Relaxed structures: PtNiSi2

Biaxial strain was applied to PtNiSi2 in the (100) plane. Positive strain is tensile. Indices refer to the conventional cell of the ordered crystal (Pmc21). The atoms and the rest of the lattice relaxed, so that the only stress is the imposed one.

PtNiSi2 (Pmc21), -0.8% biaxial strain in the (100) plane, relaxed in PBE (VASP):
{"group": "Pmc2_1", "cell": {"a": 3.504, "b": 5.815, "c": 5.366}, "sites": [["Ni", "2a", 0, 0.0522, 0.5054], ["Pt", "2b", 0.5, 0.4309, 0.4999], ["Si", "2a", 0, 0.3134, 0.1747], ["Si", "2b", 0.5, 0.1443, 0.82]]}

PtNiSi2 (Pmc21), -1.6% biaxial strain in the (100) plane, relaxed in PBE (VASP):
{"group": "Pmc2_1", "cell": {"a": 3.535, "b": 5.768, "c": 5.323}, "sites": [["Ni", "2a", 0, 0.0529, 0.5061], ["Pt", "2b", 0.5, 0.4304, 0.4994], ["Si", "2a", 0, 0.3154, 0.1737], ["Si", "2b", 0.5, 0.1415, 0.8208]]}

PtNiSi2 (Pmc21), -2.4% biaxial strain in the (100) plane, relaxed in PBE (VASP):
{"group": "Pmc2_1", "cell": {"a": 3.566, "b": 5.722, "c": 5.28}, "sites": [["Ni", "2a", 0, 0.0534, 0.5068], ["Pt", "2b", 0.5, 0.4297, 0.4988], ["Si", "2a", 0, 0.3175, 0.1727], ["Si", "2b", 0.5, 0.1386, 0.8217]]}

PtNiSi2 (Pmc21), -2.4% biaxial strain in the (100) plane, other dimensions held, relaxed in PBE (VASP):
{"group": "Pmc2_1", "cell": {"a": 3.472, "b": 5.722, "c": 5.28}, "sites": [["Ni", "2a", 0, 0.055, 0.5082], ["Pt", "2b", 0.5, 0.4297, 0.4977], ["Si", "2a", 0, 0.3132, 0.1718], ["Si", "2b", 0.5, 0.1416, 0.8223]]}
